Cs3RbF4 (Cmmm)

The starting structure is that of CsF (Fm-3m), with 1/4 of the Cs replaced by Rb in one ordered arrangement.

Structure relaxed by PBE in the program GPAW. Also run on that structure: the hybrid PBE0@PBE (GPAW) and r2SCAN+D3(BJ) (GPAW). Relaxed separately: the machine-learned potential PET-MAD-S 1.6.

Computing times, on virtual CPUs of a shared server
Method | k-points | One run
PBE (GPAW) | 4×4×6 | 3 min on 2 CPUs
r2SCAN+D3(BJ) (GPAW) | 4×4×6 | 7.6 min on 4 CPUs
PBE0@PBE (GPAW) | 2×2×3 | 81 s on 2 CPUs
PET-MAD-S 1.6 | n/a | under 1 s on 1 CPU
One run is the wall time to compute the 8-atom cell from scratch, at fixed geometry with those k-points, plus any analysis of its bands, orbitals and charges, which differs between methods.

The PBE0@PBE k-mesh misses a band edge, which was reached by a step of 0.11 eV along the PBE bands.

The crystal is orthorhombic (Cmmm). Its primitive cell in extended XYZ format, in Å:
8
Lattice="4.2683 0 6.0329 4.2683 0 -6.0329 0 4.2629 0" pbc="T T T"
F 4.268 0 3.077
F 2.057 2.131 0
F 6.479 2.131 0
F 4.268 0 -3.077
Rb 0 0 0
Cs 2.134 2.131 3.016
Cs 2.134 2.131 -3.016
Cs 4.268 0 0

Cs has 6 F at 3.02 to 3.08 Å; Rb has 6 F at 2.96 Å.

At 0 K, PBE finds no imaginary vibration at the zone centre.

Property | Method and value
Band gap (eV) | PBE gives 5.23, PBE0@PBE gives 8.00, r2SCAN+D3(BJ) gives 5.88
Formation energy (eV/atom) | PBE gives −2.629, PET-MAD-S 1.6 gives −2.877
Volume per atom (Å³) | PBE gives 27.44, PET-MAD-S 1.6 gives 26.00
Bulk modulus (GPa) | PBE gives 21, PET-MAD-S 1.6 gives 25
Harmonic-mean electron mass (m_e) | PBE gives 0.439, r2SCAN+D3(BJ) gives 0.443
Shear modulus (GPa) | PBE gives 10, PET-MAD-S 1.6 gives 13
Highest TO phonon at Γ (cm⁻¹) | PBE gives 225, PET-MAD-S 1.6 gives 240

In PBE the gap is nearly direct; the valence edge is mainly F p; the conduction edge is mainly Cs s and Rb s.